Crystal record: Li2BaSrSb2 (P-3m1)

Li2BaSrSb2 was derived from Li2BaSrP2 (P-3m1) by replacing P by Sb.

Method
The geometry is from r2SCAN (VASP, 520 eV cutoff) under symmetry constraints. Single-point runs followed with the hybrid HSE06 (VASP).

Computing times, on virtual CPUs of a shared Intel Xeon server
Method | k-points | One run
r2SCAN (VASP) | 7×7×3 | not given
rSCAN (GPAW) | 7×7×3 | 3.4 min on 2 CPUs
PBE0 (VASP) | 4×4×2 | not given
HSE06 (VASP) | 4×4×2 | not given
One run is the wall time to compute the 6-atom cell from scratch, at fixed geometry with those k-points, plus any analysis of its bands, orbitals and charges, which differs between methods.

Spin-orbit coupling is left out of the gap, though the crystal holds Sb. A mobility here is the drift mobility that phonons alone allow, with no impurities, defects or alloy disorder; a Hall mobility can be 0.6 to 2 times that. It is from the Boltzmann equation at the r2SCAN geometry, with bands fitted to a separate HSE06 run and spin–orbit coupling added. The phonons and couplings are PBEsol's, as the program for them takes no meta-GGA. The phonons are adjusted to match the speeds of sound and zone-centre vibrations of r2SCAN (VASP), and PBEsol's permittivity is lowered by a rule tuned to measured ones. In tests with r2SCAN the mobility was 0.7 to 1.2 times the highest measured one for the purest crystals (Si, Ge, GaAs and InP). Across 33 crystals this ratio was typically 1.3, as it was with PBEsol, and between 0.8 and 5 in four cases out of five. A change of under about 10% can be numerical.

Properties
Property | Method and value
Band gap (eV) | r2SCAN gives 1.04, HSE06 gives 1.22
Formation energy (eV/atom) | r2SCAN gives −1.146
Volume per atom (Å³) | r2SCAN gives 30.08
Electron mobility at 300 K (mean over directions), in cm²/(V s) | r2SCAN gives 56.4

In r2SCAN the gap is indirect; the valence edge is mainly Sb p; the conduction edge is mainly Ba d and Sr d. N12 typically makes a semiconductor's gap 0.9 eV too narrow. N12 in the program VASP disagrees on the band gap, giving 0.12 eV. PBE0 typically makes a semiconductor's gap 0.5 eV too wide. The hybrid PBE0 in the program VASP disagrees on the band gap, giving 1.84 eV.

Stability
At 0 K, r2SCAN finds no imaginary vibration at the zone centre, though the machine-learned potential SevenNet-l3i5 finds it unstable, with imaginary vibration in a supercell of 48 atoms (down to 30i cm⁻¹).

Structure
The crystal is trigonal (P-3m1). Its primitive cell in POSCAR format:
Li2BaSrSb2
1.0
4.8655 0 0
-2.4328 4.2137 0
0 0 8.8041
Li Sb Sr Ba
2 2 1 1
Direct
0.3333 0.6667 0.2765
0.6667 0.3333 0.7235
0.3333 0.6667 0.7364
0.6667 0.3333 0.2636
0 0 0.5
0 0 0